Relaxed structures: Ga6As5Sb

One point defect at a time was put into Ga6As5Sb: Ga vacancy (site 6 of 6); As vacancy (site 2 of 5); Cu interstitial. The perfect cell has 48 atoms. Its lattice was held, and the atoms relaxed.

Ga6As5Sb (Pm), relaxed in PBEsol:
{"group": "Pm", "cell": {"a": 7.028, "b": 4.059, "c": 9.936, "beta": 90.06}, "sites": [["As", "1a", 0.0025, 0, 0.2567], ["As", "1a", 0.3337, 0, 0.9169], ["As", "1a", 0.663, 0, 0.5766], ["As", "1b", 0.1696, 0.5, 0.5836], ["As", "1b", 0.4967, 0.5, 0.25], ["Ga", "1a", 0.0151, 0, 0.0106], ["Ga", "1a", 0.3329, 0, 0.6674], ["Ga", "1a", 0.6642, 0, 0.3292], ["Ga", "1b", 0.1689, 0.5, 0.3372], ["Ga", "1b", 0.4872, 0.5, 0.0041], ["Ga", "1b", 0.8332, 0.5, 0.6524], ["Sb", "1b", 0.833, 0.5, 0.9153]]}

Ga6As5Sb (Pm), relaxed in r2SCAN+D3(BJ)-ATM:
{"group": "Pm", "cell": {"a": 7.008, "b": 4.051, "c": 9.91, "beta": 90.06}, "sites": [["As", "1a", 0.0029, 0, 0.2566], ["As", "1a", 0.3337, 0, 0.9172], ["As", "1a", 0.6632, 0, 0.5766], ["As", "1b", 0.1696, 0.5, 0.5837], ["As", "1b", 0.4968, 0.5, 0.2497], ["Ga", "1a", 0.0141, 0, 0.01], ["Ga", "1a", 0.3328, 0, 0.6676], ["Ga", "1a", 0.6642, 0, 0.329], ["Ga", "1b", 0.1689, 0.5, 0.3372], ["Ga", "1b", 0.4871, 0.5, 0.0035], ["Ga", "1b", 0.8331, 0.5, 0.653], ["Sb", "1b", 0.8336, 0.5, 0.9158]]}

A neutral Ga vacancy (site 6 of 6) in Ga6As5Sb (Pm), 48-atom cell, relaxed in r2SCAN:
47
Lattice="7.0356 8.1334 0.0034 7.0356 -8.1334 0.0034 7.0308 0 -9.9446" pbc="T T T"
Ga 10.641 -2.024 -9.87
Ga 17.676 -2.043 -9.867
Ga 14.01 0.116 -9.918
Ga 10.648 2.033 -9.875
Ga 14.01 3.951 -9.918
Ga 13.947 -4.067 -9.785
Ga 20.983 0 -9.782
As 17.601 2.033 -7.495
As 10.566 -2.019 -7.421
As 14.061 0.026 -7.441
As 10.562 2.033 -7.419
As 14.061 4.041 -7.441
As 10.566 6.086 -7.421
As 14.06 -4.076 -7.345
As 7.024 0.01 -7.349
Ga 9.395 -4.077 -6.676
Ga 16.43 0.01 -6.673
Ga 12.887 -2.022 -6.588
Ga 12.884 2.033 -6.574
Ga 12.887 6.089 -6.588
Ga 12.89 -6.1 -6.486
Ga 9.398 0.016 -6.54
Ga 9.398 4.05 -6.54
As 9.393 -4.073 -4.213
As 16.429 0.006 -4.21
As 12.896 -2.05 -4.132
As 5.86 -2.017 -4.136
As 9.339 0.119 -4.073
As 12.853 2.033 -4.115
As 9.339 3.948 -4.073
As 5.964 2.033 -4.014
Ga 8.187 -6.1 -3.462
Ga 8.254 -1.994 -3.476
Ga 8.254 6.06 -3.476
Ga 11.73 -4.113 -3.334
Ga 4.695 0.046 -3.337
Ga 11.685 -0.037 -3.334
Ga 11.685 4.103 -3.334
Sb 8.209 2.033 -1.388
Sb 8.205 -6.1 -0.832
As 4.683 -4.057 -0.828
Sb 8.204 -2.029 -0.844
As 4.687 0.003 -0.832
As 11.719 -0.01 -0.824
As 4.687 4.064 -0.832
Sb 8.204 6.095 -0.844
Ga 10.563 2.033 -0.04

A neutral Ga vacancy (site 6 of 6) in Ga6As5Sb (Pm), 48-atom cell, relaxed in PBEsol:
47
Lattice="7.0277 8.1177 0.0036 7.0277 -8.1177 0.0036 7.0225 0 -9.9328" pbc="T T T"
Ga 10.631 -2.019 -9.857
Ga 17.659 -2.04 -9.853
Ga 14.011 0.164 -9.914
Ga 10.64 2.029 -9.864
Ga 14.011 3.894 -9.914
Ga 13.924 -4.058 -9.768
Ga 20.952 -0.001 -9.764
As 17.581 2.029 -7.489
As 10.548 -2.01 -7.406
As 14.046 0.029 -7.436
As 10.551 2.029 -7.409
As 14.046 4.03 -7.436
As 10.548 6.069 -7.406
As 14.043 -4.069 -7.327
As 7.015 0.01 -7.331
Ga 9.384 -4.07 -6.667
Ga 16.411 0.011 -6.663
Ga 12.874 -2.015 -6.582
Ga 12.87 2.029 -6.56
Ga 12.874 6.074 -6.582
Ga 12.873 -6.088 -6.465
Ga 9.388 0.02 -6.522
Ga 9.388 4.039 -6.522
As 9.388 -4.061 -4.203
As 16.416 0.002 -4.2
As 5.854 -2.016 -4.126
As 12.882 -2.043 -4.122
As 12.838 2.029 -4.103
As 9.305 0.164 -4.047
As 6 2.029 -3.981
As 9.305 3.894 -4.047
Ga 8.18 -6.088 -3.455
Ga 8.252 -1.977 -3.474
Ga 8.252 6.036 -3.474
Ga 11.725 -4.11 -3.328
Ga 11.662 -0.036 -3.332
Ga 4.698 0.051 -3.331
Ga 11.662 4.095 -3.332
Sb 8.202 2.029 -1.529
Sb 8.198 -6.088 -0.828
As 4.668 -4.052 -0.829
Sb 8.189 -2.011 -0.839
As 4.689 0.004 -0.832
As 11.695 -0.007 -0.825
As 4.689 4.054 -0.832
Sb 8.189 6.07 -0.839
Ga 10.513 2.029 -0.051

A neutral Ga vacancy (site 6 of 6) in Ga6As5Sb (Pm), 48-atom cell, relaxed in r2SCAN+D3(BJ)-ATM:
47
Lattice="7.0081 8.1018 0.0034 7.0081 -8.1018 0.0034 7.0032 0 -9.9063" pbc="T T T"
Ga 13.959 0.126 -9.886
Ga 13.959 3.925 -9.886
Ga 10.599 -2.014 -9.829
Ga 17.607 -2.037 -9.826
Ga 10.607 2.025 -9.837
Ga 13.892 -4.05 -9.745
Ga 20.9 -0.001 -9.742
As 17.533 2.025 -7.469
As 10.523 -2.009 -7.389
As 14.006 0.028 -7.416
As 10.52 2.025 -7.39
As 14.006 4.023 -7.416
As 10.523 6.06 -7.389
As 14.004 -4.06 -7.314
As 6.996 0.01 -7.318
Ga 9.358 -4.061 -6.651
Ga 12.838 -2.011 -6.564
Ga 16.366 0.011 -6.648
Ga 12.838 6.062 -6.564
Ga 12.84 -6.076 -6.458
Ga 9.36 0.019 -6.51
Ga 12.834 2.025 -6.547
Ga 9.36 4.031 -6.51
As 9.358 -4.057 -4.197
As 16.366 0.006 -4.194
As 5.837 -2.011 -4.12
As 12.845 -2.04 -4.116
As 12.801 2.025 -4.096
As 9.295 0.13 -4.05
As 5.954 2.025 -3.991
As 9.295 3.921 -4.05
Ga 8.222 -1.985 -3.463
Ga 8.222 6.035 -3.463
Ga 8.155 -6.076 -3.45
Ga 11.686 -4.098 -3.322
Ga 4.678 0.048 -3.326
Ga 11.635 -0.037 -3.32
Ga 11.635 4.088 -3.32
Sb 8.182 2.025 -1.415
Sb 8.172 -6.076 -0.829
As 4.664 -4.04 -0.824
Sb 8.172 -2.019 -0.84
As 4.669 0.003 -0.831
As 11.672 -0.011 -0.82
As 4.669 4.048 -0.831
Sb 8.172 6.07 -0.84
Ga 10.519 2.025 -0.044

A neutral As vacancy (site 2 of 5) in Ga6As5Sb (Pm), 48-atom cell, relaxed in r2SCAN:
47
Lattice="7.0356 8.1334 0.0034 7.0356 -8.1334 0.0034 7.0308 0 -9.9446" pbc="T T T"
Ga 13.998 -4.004 -9.901
Ga 14.02 0 -9.901
Ga 13.998 4.004 -9.901
Ga 10.632 -1.974 -9.788
Ga 10.632 1.974 -9.788
Ga 7.013 0 -9.74
As 17.545 -2.035 -7.514
As 17.545 2.035 -7.514
As 14.025 -4.047 -7.425
As 14.023 0 -7.429
As 14.025 4.047 -7.425
As 10.464 -1.925 -7.301
As 6.975 0 -7.293
As 10.464 1.925 -7.301
Ga 9.384 -4.066 -6.683
Ga 16.392 0 -6.691
Ga 9.384 4.066 -6.683
Ga 12.799 -6.086 -6.632
Ga 12.828 -2.025 -6.621
Ga 12.828 2.025 -6.621
Ga 12.799 6.086 -6.632
Ga 9.137 0 -5.976
As 9.405 -4.066 -4.225
As 5.84 -2.026 -4.181
As 16.433 0 -4.22
As 5.84 2.026 -4.181
As 9.405 4.066 -4.225
As 12.893 -2.081 -4.138
As 12.893 2.081 -4.138
Ga 8.314 -1.849 -3.781
Ga 8.314 1.849 -3.781
Ga 8.239 -6.094 -3.421
Ga 8.239 6.094 -3.421
Ga 11.709 -4.117 -3.266
Ga 4.687 0 -3.325
Ga 11.709 4.117 -3.266
Ga 12.225 0 -3.098
Sb 8.237 -1.986 -1.069
Sb 8.237 1.986 -1.069
Sb 8.228 -6.094 -0.803
As 4.683 -4.013 -0.782
As 4.702 0 -0.812
As 4.683 4.013 -0.782
Sb 8.228 6.094 -0.803
As 11.774 0 -0.722
Ga 10.608 -2.065 -0.014
Ga 10.608 2.065 -0.014

A neutral As vacancy (site 2 of 5) in Ga6As5Sb (Pm), 48-atom cell, relaxed in PBEsol:
47
Lattice="7.0277 8.1177 0.0036 7.0277 -8.1177 0.0036 7.0225 0 -9.9328" pbc="T T T"
Ga 13.984 -3.992 -9.89
Ga 14.012 0 -9.886
Ga 13.984 3.992 -9.89
Ga 10.621 -1.965 -9.772
Ga 10.621 1.965 -9.772
Ga 7.005 0 -9.722
As 17.52 -2.033 -7.505
As 17.52 2.033 -7.505
As 14.01 -4.04 -7.416
As 14.006 0 -7.416
As 14.01 4.04 -7.416
As 10.444 -1.912 -7.287
As 6.971 0 -7.276
As 10.444 1.912 -7.287
Ga 9.371 -4.056 -6.667
Ga 16.371 0 -6.68
Ga 9.371 4.056 -6.667
Ga 12.781 -6.074 -6.622
Ga 12.809 -2.023 -6.613
Ga 12.809 2.023 -6.613
Ga 12.781 6.074 -6.622
Ga 9.137 0 -5.97
As 9.392 -4.047 -4.209
As 5.846 -2.018 -4.173
As 16.416 0 -4.212
As 5.846 2.018 -4.173
As 9.392 4.047 -4.209
As 12.874 -2.083 -4.134
As 12.874 2.083 -4.134
Ga 8.327 -1.801 -3.801
Ga 8.327 1.801 -3.801
Ga 8.223 -6.082 -3.417
Ga 8.223 6.082 -3.417
Ga 11.697 -4.116 -3.258
Ga 4.684 0 -3.322
Ga 11.697 4.116 -3.258
Ga 12.194 0 -3.095
Sb 8.227 -1.98 -1.092
Sb 8.227 1.98 -1.092
Sb 8.221 -6.082 -0.804
As 4.676 -4.002 -0.777
As 4.703 0 -0.812
As 4.676 4.002 -0.777
Sb 8.221 6.082 -0.804
As 11.759 0 -0.712
Ga 10.587 -2.061 -0.017
Ga 10.587 2.061 -0.017

A neutral As vacancy (site 2 of 5) in Ga6As5Sb (Pm), 48-atom cell, relaxed in r2SCAN+D3(BJ)-ATM:
47
Lattice="7.0081 8.1018 0.0034 7.0081 -8.1018 0.0034 7.0032 0 -9.9063" pbc="T T T"
Ga 13.945 -3.986 -9.865
Ga 13.967 0 -9.863
Ga 13.945 3.986 -9.865
Ga 10.59 -1.964 -9.746
Ga 6.986 0 -9.697
Ga 10.59 1.964 -9.746
As 17.475 -2.028 -7.485
As 17.475 2.028 -7.485
As 13.97 -4.03 -7.398
As 13.968 0 -7.4
As 13.97 4.03 -7.398
As 10.419 -1.912 -7.269
As 6.951 0 -7.258
As 10.419 1.912 -7.269
Ga 9.347 -4.05 -6.658
Ga 16.327 0 -6.666
Ga 9.347 4.05 -6.658
Ga 12.749 -6.061 -6.607
Ga 12.775 -2.017 -6.596
Ga 12.775 2.017 -6.596
Ga 12.749 6.061 -6.607
Ga 9.101 0 -5.933
As 9.368 -4.051 -4.208
As 5.824 -2.018 -4.165
As 16.37 0 -4.204
As 5.824 2.018 -4.165
As 9.368 4.051 -4.208
As 12.837 -2.074 -4.122
As 12.837 2.074 -4.122
Ga 8.293 -1.83 -3.776
Ga 8.293 1.83 -3.776
Ga 8.203 -6.072 -3.408
Ga 8.203 6.072 -3.408
Ga 11.663 -4.105 -3.252
Ga 4.671 0 -3.313
Ga 11.663 4.105 -3.252
Ga 12.164 0 -3.088
Sb 8.208 -1.976 -1.075
Sb 8.208 1.976 -1.075
Sb 8.196 -6.07 -0.8
As 4.664 -3.995 -0.777
As 4.684 0 -0.81
As 4.664 3.995 -0.777
Sb 8.196 6.07 -0.8
As 11.728 0 -0.718
Ga 10.566 -2.057 -0.015
Ga 10.566 2.057 -0.015

A neutral Cu interstitial in Ga6As5Sb (Pm), 48-atom cell, relaxed in r2SCAN:
49
Lattice="7.0356 8.1334 0.0034 7.0356 -8.1334 0.0034 7.0308 0 -9.9446" pbc="T T T"
Ga 10.611 -2.028 -9.896
Ga 17.667 -2.027 -9.888
Ga 10.611 2.028 -9.896
Ga 17.667 2.027 -9.888
Ga 13.871 -4.139 -9.814
Ga 13.942 0 -9.812
Ga 20.968 0 -9.845
Ga 13.871 4.139 -9.814
As 10.554 -6.1 -7.451
As 10.552 -2.033 -7.453
As 10.552 2.033 -7.453
As 10.554 6.1 -7.451
As 14.022 -4.066 -7.376
As 6.957 0 -7.401
As 14.045 0 -7.372
As 14.022 4.066 -7.376
Ga 9.374 -4.068 -6.696
Ga 9.334 0 -6.75
Ga 16.425 0 -6.665
Ga 9.374 4.068 -6.696
Ga 12.853 -6.095 -6.588
Ga 12.86 -2.028 -6.595
Ga 12.86 2.028 -6.595
Ga 12.853 6.095 -6.588
As 9.428 0 -4.261
As 9.415 -4.107 -4.228
As 16.433 0 -4.202
As 9.415 4.107 -4.228
As 5.816 -2.039 -4.14
As 12.871 -2.03 -4.143
As 5.816 2.039 -4.14
As 12.871 2.03 -4.143
Ga 8.194 -6.114 -3.461
Ga 8.191 -2.128 -3.518
Ga 8.191 2.128 -3.518
Ga 8.194 6.114 -3.461
Ga 11.726 -4.053 -3.311
Ga 4.678 0 -3.302
Ga 11.738 0 -3.312
Ga 11.726 4.053 -3.311
Cu 8.124 0 -2.211
Sb 8.183 -6.107 -0.842
As 4.634 -4.066 -0.832
Sb 8.185 -2.13 -0.791
As 4.668 0 -0.816
As 11.689 0 -0.832
Sb 8.185 2.13 -0.791
As 4.634 4.066 -0.832
Sb 8.183 6.107 -0.842

A neutral Cu interstitial in Ga6As5Sb (Pm), 48-atom cell, relaxed in PBEsol:
49
Lattice="7.0277 8.1177 0.0036 7.0277 -8.1177 0.0036 7.0225 0 -9.9328" pbc="T T T"
Ga 10.598 -2.022 -9.881
Ga 17.644 -2.021 -9.878
Ga 10.598 2.022 -9.881
Ga 17.644 2.021 -9.878
Ga 13.846 -4.136 -9.799
Ga 13.933 0 -9.805
Ga 20.941 0 -9.834
Ga 13.846 4.136 -9.799
As 10.542 -6.088 -7.442
As 14.007 -4.057 -7.364
As 10.54 -2.027 -7.441
As 6.945 0 -7.393
As 14.034 0 -7.364
As 10.54 2.027 -7.441
As 14.007 4.057 -7.364
As 10.542 6.088 -7.442
Ga 9.364 -4.059 -6.69
Ga 9.318 0 -6.741
Ga 16.409 0 -6.655
Ga 9.364 4.059 -6.69
Ga 12.838 -6.082 -6.579
Ga 12.847 -2.021 -6.588
Ga 12.847 2.021 -6.588
Ga 12.838 6.082 -6.579
As 9.415 0 -4.252
As 9.41 -4.102 -4.224
As 16.422 0 -4.194
As 9.41 4.102 -4.224
As 5.812 -2.035 -4.133
As 12.857 -2.024 -4.138
As 5.812 2.035 -4.133
As 12.857 2.024 -4.138
Ga 8.187 -6.103 -3.457
Ga 8.186 -2.124 -3.513
Ga 8.186 2.124 -3.513
Ga 8.187 6.103 -3.457
Ga 11.716 -4.045 -3.308
Ga 4.682 0 -3.293
Ga 11.721 0 -3.307
Ga 11.716 4.045 -3.308
Cu 8.093 0 -2.206
Sb 8.174 -6.094 -0.842
As 4.621 -4.057 -0.834
Sb 8.175 -2.134 -0.795
As 4.666 0 -0.814
As 11.673 0 -0.834
Sb 8.175 2.134 -0.795
As 4.621 4.057 -0.834
Sb 8.174 6.094 -0.842

A neutral Cu interstitial in Ga6As5Sb (Pm), 48-atom cell, relaxed in r2SCAN+D3(BJ)-ATM:
49
Lattice="7.0081 8.1018 0.0034 7.0081 -8.1018 0.0034 7.0032 0 -9.9063" pbc="T T T"
Ga 10.57 -2.02 -9.857
Ga 17.597 -2.019 -9.851
Ga 10.57 2.02 -9.857
Ga 17.597 2.019 -9.851
Ga 13.815 -4.124 -9.774
Ga 13.89 0 -9.773
Ga 20.884 0 -9.806
Ga 13.815 4.124 -9.774
As 10.514 -6.077 -7.423
As 10.511 -2.024 -7.423
As 6.93 0 -7.371
As 10.511 2.024 -7.423
As 10.514 6.077 -7.423
As 13.967 -4.05 -7.345
As 13.992 0 -7.342
As 13.967 4.05 -7.345
Ga 9.338 -4.052 -6.673
Ga 9.297 0 -6.724
Ga 9.338 4.052 -6.673
Ga 12.803 -6.072 -6.561
Ga 12.81 -2.02 -6.569
Ga 16.362 0 -6.641
Ga 12.81 2.02 -6.569
Ga 12.803 6.072 -6.561
As 9.381 -4.094 -4.214
As 9.39 0 -4.245
As 16.371 0 -4.186
As 9.381 4.094 -4.214
As 5.794 -2.031 -4.122
As 12.82 -2.022 -4.126
As 5.794 2.031 -4.122
As 12.82 2.022 -4.126
Ga 8.163 -2.122 -3.506
Ga 8.163 2.122 -3.506
Ga 8.163 -6.09 -3.449
Ga 8.163 6.09 -3.449
Ga 11.681 -4.038 -3.298
Ga 4.661 0 -3.287
Ga 11.69 0 -3.3
Ga 11.681 4.038 -3.298
Cu 8.068 0 -2.206
Sb 8.151 -6.084 -0.84
As 4.614 -4.049 -0.829
Sb 8.153 -2.125 -0.79
As 4.651 0 -0.812
As 11.642 0 -0.83
Sb 8.153 2.125 -0.79
As 4.614 4.049 -0.829
Sb 8.151 6.084 -0.84
